Relaxed structures: UCuAs2

Biaxial strain was applied to UCuAs2 in the (001) plane. Positive strain is tensile. Indices refer to the conventional cell of the ordered crystal (P4/nmm). The atoms and the rest of the lattice relaxed, so that the only stress is the imposed one.

UCuAs2 (P4/nmm), spin-polarized, relaxed in r2SCAN:
{"group": "P4/nmm", "origin": 2, "cell": {"a": 3.962, "c": 9.676}, "sites": [["As", "2a", 0.25, 0.75, 0], ["As", "2c", 0.25, 0.25, 0.3414], ["Cu", "2b", 0.25, 0.75, 0.5], ["U", "2c", 0.25, 0.25, 0.7661]]}

UCuAs2 (P4/nmm), +0.5% biaxial strain in the (001) plane, spin-polarized, relaxed in PBEsol:
{"group": "P4/nmm", "origin": 2, "cell": {"a": 3.925, "c": 9.264}, "sites": [["As", "2a", 0.25, 0.75, 0], ["As", "2c", 0.25, 0.25, 0.3321], ["Cu", "2b", 0.25, 0.75, 0.5], ["U", "2c", 0.25, 0.25, 0.7634]]}

UCuAs2 (P4/nmm), +0.5% biaxial strain in the (001) plane, spin-polarized, relaxed in r2SCAN:
{"group": "P4/nmm", "origin": 2, "cell": {"a": 3.982, "c": 9.626}, "sites": [["As", "2a", 0.25, 0.75, 0], ["As", "2c", 0.25, 0.25, 0.3413], ["Cu", "2b", 0.25, 0.75, 0.5], ["U", "2c", 0.25, 0.25, 0.7657]]}

UCuAs2 (P4/nmm), +1% biaxial strain in the (001) plane, spin-polarized, relaxed in PBEsol:
{"group": "P4/nmm", "origin": 2, "cell": {"a": 3.945, "c": 9.206}, "sites": [["As", "2a", 0.25, 0.75, 0], ["As", "2c", 0.25, 0.25, 0.3318], ["Cu", "2b", 0.25, 0.75, 0.5], ["U", "2c", 0.25, 0.25, 0.7627]]}

UCuAs2 (P4/nmm), +1% biaxial strain in the (001) plane, spin-polarized, relaxed in r2SCAN:
{"group": "P4/nmm", "origin": 2, "cell": {"a": 4.002, "c": 9.578}, "sites": [["As", "2a", 0.25, 0.75, 0], ["As", "2c", 0.25, 0.25, 0.3414], ["Cu", "2b", 0.25, 0.75, 0.5], ["U", "2c", 0.25, 0.25, 0.7654]]}

UCuAs2 (P4/nmm), +1.5% biaxial strain in the (001) plane, spin-polarized, relaxed in PBEsol:
{"group": "P4/nmm", "origin": 2, "cell": {"a": 3.964, "c": 9.15}, "sites": [["As", "2a", 0.25, 0.75, 0], ["As", "2c", 0.25, 0.25, 0.3315], ["Cu", "2b", 0.25, 0.75, 0.5], ["U", "2c", 0.25, 0.25, 0.762]]}

UCuAs2 (P4/nmm), +1.5% biaxial strain in the (001) plane, spin-polarized, relaxed in r2SCAN:
{"group": "P4/nmm", "origin": 2, "cell": {"a": 4.022, "c": 9.531}, "sites": [["As", "2a", 0.25, 0.75, 0], ["As", "2c", 0.25, 0.25, 0.3414], ["Cu", "2b", 0.25, 0.75, 0.5], ["U", "2c", 0.25, 0.25, 0.7651]]}

UCuAs2 (P4/nmm), +1.5% biaxial strain in the (001) plane, other dimensions held, spin-polarized, relaxed in PBEsol:
{"group": "P4/nmm", "origin": 2, "cell": {"a": 3.964, "c": 9.324}, "sites": [["As", "2a", 0.25, 0.75, 0], ["As", "2c", 0.25, 0.25, 0.3334], ["Cu", "2b", 0.25, 0.75, 0.5], ["U", "2c", 0.25, 0.25, 0.7636]]}

UCuAs2 (P4/nmm), +1.5% biaxial strain in the (001) plane, other dimensions held, spin-polarized, relaxed in r2SCAN:
{"group": "P4/nmm", "origin": 2, "cell": {"a": 4.022, "c": 9.674}, "sites": [["As", "2a", 0.25, 0.75, 0], ["As", "2c", 0.25, 0.25, 0.3422], ["Cu", "2b", 0.25, 0.75, 0.5], ["U", "2c", 0.25, 0.25, 0.7658]]}
